Crystal record: ZrNb2Te6 (C2/m)

The starting structure is a calculated one, made by putting other elements into a structure from the Materials Project or the Crystallography Open Database and relaxing it with the learned potential PET-OMat.

The geometry is from r2SCAN+D3(BJ) (our DFT code, 500 eV cutoff) under symmetry constraints. Single-point runs followed with the hybrid HSE06+D3(BJ) (our DFT code) and HLE17 (VASP). Values from rVV10 (our DFT code) follow a separate relaxation.

Computing times, on virtual CPUs of a shared AMD EPYC server
Method | k-points | One run
r2SCAN+D3(BJ) (our DFT code) | 8×8×3 | 1.7 min on 1 CPU
r2SCAN+D3(BJ) (GPAW) | 8×8×3 | not given
rVV10 (our DFT code) | 8×8×3 | 62 s on 1 CPU
r2SCAN+rVV10 (VASP) | 8×8×3 | not given
HLE17 (VASP) | 8×8×3 | not given
HSE06+D3(BJ) (our DFT code) | 8×8×3 | 1.8 min on 8 CPUs
HSEsol (our DFT code) | 8×8×3 | 87 s on 8 CPUs
One run is the wall time to compute the 9-atom cell from scratch, at fixed geometry with those k-points, plus any analysis of its bands, orbitals and charges, which differs between methods.

HSE06+D3(BJ) tends to make a metal's bands too wide and its moments too large, so a GGA is often nearer to measurement. HLE17 is the meta-GGA TPSS with its exchange raised by a quarter and its correlation halved, for band gaps. The density of states is a broadened average over interpolated bands, and can be 20% or more from the value at the Fermi level itself.

The crystal is monoclinic (C2/m). Its primitive cell in extended XYZ format, in Å:
9
Lattice="0 -3.7051 0 -7.4514 1.8526 -0.0076 3.0348 0 -8.9905" pbc="T T T"
Zr 0 0 0
Nb -1.257 -1.853 -2.688
Nb -3.16 0 -6.31
Te -5.212 -1.853 -6.181
Te 0.795 0 -2.817
Te -1.117 -1.853 -5.597
Te -3.299 0 -3.401
Te -2.21 -1.853 -0.159
Te -2.207 0 -8.839

Formation energy (eV/atom): r2SCAN+D3(BJ) gives −0.653, rVV10 gives −0.498
Volume per atom (Å³): r2SCAN+D3(BJ) gives 27.59, rVV10 gives 28.64
Bulk modulus (GPa): rVV10 gives 36
Density of states at E_F (states/eV per atom): r2SCAN+D3(BJ) gives 0.51, HSE06+D3(BJ) gives 0.39, rVV10 gives 0.57, HLE17 gives 0.61
Shear modulus (GPa): rVV10 gives 22
Highest phonon at Γ (cm⁻¹): rVV10 gives 234

It has no band gap in r2SCAN+D3(BJ), and the states at the Fermi level are mainly Nb d and Te p. It has none in HSE06+D3(BJ) or HSEsol either.

At 0 K, rVV10 finds no imaginary vibration at the zone centre.